Relaxed structures: Sr5AgO6

One point defect at a time was put into Sr5AgO6: O vacancy (site 1 of 2); Sr interstitial. The perfect cell has 36 atoms. Its lattice was held, and the atoms relaxed.

Sr5AgO6 (C2/m), relaxed in PBEsol:
{"group": "C2/m", "cell": {"a": 6.304, "b": 10.536, "c": 6.3, "beta": 112.21}, "sites": [["Ag", "2a", 0, 0, 0], ["O", "4i", 0.2368, 0.5, 0.2714], ["O", "8j", 0.2382, 0.1628, 0.2414], ["Sr", "2d", 0, 0.5, 0.5], ["Sr", "4g", 0, 0.3358, 0], ["Sr", "4h", 0, 0.1617, 0.5]]}

A neutral O vacancy (site 1 of 2) in Sr5AgO6 (C2/m), 36-atom cell, relaxed in r2SCAN:
35
Lattice="-0.7992 -5.3137 -5.8765 -0.7992 5.3137 -5.8765 8.7248 0 -5.8968" pbc="T T T"
O 4.85 0 -16.07
O 6.93 -3.431 -13.262
O 0.72 0 -13.293
O 6.93 3.431 -13.262
Ag 4.622 0 -11.73
O 5.773 -1.821 -10.296
O 5.773 1.821 -10.296
O -0.635 -1.776 -10.173
O 2.467 0 -10.234
O -0.635 1.776 -10.173
Sr 6.657 -3.509 -8.893
Sr 0.523 0 -8.914
Sr 6.657 3.509 -8.893
Sr 3.585 -1.732 -8.841
Sr 6.753 0 -8.832
Sr 3.585 1.732 -8.841
O 4.691 0 -7.494
O 4.573 -3.515 -7.387
O 4.573 3.515 -7.387
O 1.335 -1.734 -7.313
O 1.335 1.734 -7.313
Sr 2.422 -3.535 -5.922
Sr 5.553 -1.754 -5.923
Ag 8.684 0 -5.882
Sr 5.553 1.754 -5.923
Sr 2.422 3.535 -5.922
Sr -0.718 -1.906 -5.767
Ag 2.357 0 -5.849
Sr -0.718 1.906 -5.767
O 3.334 -1.764 -4.441
O 0.036 0 -4.36
O 3.334 1.764 -4.441
Sr 4.357 0 -2.967
Sr 1.182 -1.709 -2.904
Sr 1.182 1.709 -2.904

A neutral O vacancy (site 1 of 2) in Sr5AgO6 (C2/m), 36-atom cell, relaxed in PBEsol:
35
Lattice="-0.7885 -5.2682 -5.8305 -0.7885 5.2682 -5.8305 8.668 0 -5.8587" pbc="T T T"
O 4.83 0 -15.948
O 6.894 -3.411 -13.161
O 0.742 0 -13.204
O 6.894 3.411 -13.161
Ag 4.574 0 -11.643
O 5.743 -1.813 -10.212
O 2.457 0 -10.157
O 5.743 1.813 -10.212
O -0.626 -1.761 -10.1
O -0.626 1.761 -10.1
Sr 6.626 -3.483 -8.824
Sr 3.571 -1.719 -8.778
Sr 0.527 0 -8.849
Sr 6.713 0 -8.771
Sr 3.571 1.719 -8.778
Sr 6.626 3.483 -8.824
O 4.67 0 -7.447
O 4.548 -3.485 -7.331
O 1.327 -1.721 -7.261
O 1.327 1.721 -7.261
O 4.548 3.485 -7.331
Sr 2.411 -3.502 -5.883
Sr 5.52 -1.74 -5.881
Sr 5.52 1.74 -5.881
Sr 2.411 3.502 -5.883
Ag 2.338 0 -5.803
Ag 8.603 0 -5.835
Sr -0.708 -1.885 -5.727
Sr -0.708 1.885 -5.727
O 3.316 -1.751 -4.411
O 3.316 1.751 -4.411
O 0.038 0 -4.321
Sr 4.332 0 -2.952
Sr 1.179 -1.693 -2.883
Sr 1.179 1.693 -2.883
